Relaxed structures: Sr2CuO3

Films of Sr2CuO3 with (010) faces were cut to different thicknesses. Each has the bulk's composition, and bare surfaces. The in-plane lattice was held at the bulk's, and all atoms relaxed.

The (010) surface of Sr2CuO3 (Immm), 3.9 Å film, relaxed in PBEsol (Quantum ESPRESSO):
12
Lattice="12.4819 0 0 0 3.4841 0 0 0 14.958" pbc="T T F"
O 6.241 1.742 6.11
Sr 4.344 0 6.472
Sr 8.138 0 6.472
O 1.86 0 6.826
O 10.622 0 6.826
Cu 0 0 6.889
O 4.381 1.742 8.132
Cu 6.241 1.742 8.069
O 8.101 1.742 8.132
Sr 1.897 1.742 8.486
Sr 10.585 1.742 8.486
O 0 0 8.848

The (010) surface of Sr2CuO3 (Immm), 5.9 Å film, relaxed in PBEsol (Quantum ESPRESSO):
18
Lattice="12.4819 0 0 0 3.4841 0 0 0 16.9161" pbc="T T F"
O 6.241 1.742 6.484
Cu 0 0 6.555
O 1.886 0 6.587
Sr 4.316 0 6.611
Sr 8.166 0 6.611
O 10.596 0 6.587
O 0 0 8.458
Sr 1.76 1.742 8.458
O 4.264 1.742 8.458
Cu 6.241 1.742 8.458
O 8.218 1.742 8.458
Sr 10.722 1.742 8.458
O 1.886 0 10.329
Sr 4.316 0 10.305
Sr 8.166 0 10.305
O 10.596 0 10.329
Cu 0 0 10.361
O 6.241 1.742 10.432

The (010) surface of Sr2CuO3 (Immm), 7.8 Å film, relaxed in PBEsol (Quantum ESPRESSO):
24
Lattice="12.4819 0 0 0 3.4841 0 0 0 18.8741" pbc="T T F"
O 6.241 1.742 6.317
Sr 4.314 0 6.52
Sr 8.167 0 6.52
Cu 0 0 6.688
O 1.88 0 6.719
O 10.602 0 6.719
O 4.321 1.742 8.284
Cu 6.241 1.742 8.257
O 8.161 1.742 8.284
Sr 1.806 1.742 8.459
Sr 10.676 1.742 8.459
O 0 0 8.745
O 6.241 1.742 10.129
Sr 4.435 0 10.415
Sr 8.047 0 10.415
Cu 0 0 10.617
O 1.92 0 10.59
O 10.562 0 10.59
O 4.361 1.742 12.155
Cu 6.241 1.742 12.186
O 8.121 1.742 12.155
Sr 1.927 1.742 12.355
Sr 10.555 1.742 12.355
O 0 0 12.557
